Relaxed structures: Fe2Co3Ag3

In Fe2Co3Ag3, every Co atom was replaced by Ni or Pd. Each began in the structure of Fe2Co3Ag3, and the atoms and the lattice relaxed within its symmetry.

Fe2Pd3Ag3 (P4mm), held on the lattice of Fe2Co3Ag3, spin-polarized, relaxed in PBE (VASP):
{"group": "P4mm", "cell": {"a": 3.905, "c": 7.296}, "sites": [["Ag", "1b", 0.5, 0.5, 0.5017], ["Ag", "2c", 0, 0.5, 0.2487], ["Fe", "1a", 0, 0, 0.5155], ["Fe", "1a", 0, 0, 0.9866], ["Pd", "1b", 0.5, 0.5, 0.9965], ["Pd", "2c", 0, 0.5, 0.7511]]}
